Relaxed structures: MnAl12

In MnAl12, every Al atom was replaced by Zn, Ga, In or Tl. Each began in the structure of MnAl12, and the atoms and the lattice relaxed within its symmetry.

MnAl12 (Im-3), relaxed in PBEsol:
{"group": "Im-3", "cell": {"a": 7.421}, "sites": [["Al", "24g", 0, 0.3053, 0.1849], ["Mn", "2a", 0, 0, 0]]}

MnZn12 (Im-3), spin-polarized, relaxed in PBEsol:
{"group": "Im-3", "cell": {"a": 7.192}, "sites": [["Mn", "2a", 0, 0, 0], ["Zn", "24g", 0, 0.3083, 0.1847]]}

MnZn12 (Im-3), spin-polarized, relaxed in HSE06 (doubtful):
{"group": "Im-3", "cell": {"a": 7.45}, "sites": [["Mn", "2a", 0, 0, 0], ["Zn", "24g", 0, 0.3115, 0.1878]]}

MnGa12 (Im-3), spin-polarized, relaxed in HSE06 (doubtful):
{"group": "Im-3", "cell": {"a": 7.736}, "sites": [["Ga", "24g", 0, 0.3129, 0.188], ["Mn", "2a", 0, 0, 0]]}

MnIn12 (Im-3), spin-polarized, relaxed in PBEsol:
{"group": "Im-3", "cell": {"a": 8.551}, "sites": [["In", "24g", 0, 0.3085, 0.183], ["Mn", "2a", 0, 0, 0]]}

MnIn12 (Im-3), spin-polarized, relaxed in HSE06 (doubtful):
{"group": "Im-3", "cell": {"a": 8.74}, "sites": [["In", "24g", 0, 0.3109, 0.1837], ["Mn", "2a", 0, 0, 0]]}

MnTl12 (Im-3), spin-polarized, relaxed in PBEsol:
{"group": "Im-3", "cell": {"a": 8.938}, "sites": [["Mn", "2a", 0, 0, 0], ["Tl", "24g", 0, 0.3097, 0.1808]]}

MnTl12 (Im-3), spin-polarized, relaxed in HSE06:
{"group": "Im-3", "cell": {"a": 9.155}, "sites": [["Mn", "2a", 0, 0, 0], ["Tl", "24g", 0, 0.3116, 0.182]]}

MnZn12 (Im-3), held on the lattice of MnAl12, spin-polarized, relaxed in PBEsol:
{"group": "Im-3", "cell": {"a": 7.421}, "sites": [["Mn", "2a", 0, 0, 0], ["Zn", "24g", 0, 0.3058, 0.1878]]}

MnZn12 (Im-3), held on the lattice of MnAl12, spin-polarized, relaxed in HSE06 (doubtful):
{"group": "Im-3", "cell": {"a": 7.421}, "sites": [["Mn", "2a", 0, 0, 0], ["Zn", "24g", 0, 0.3116, 0.1875]]}
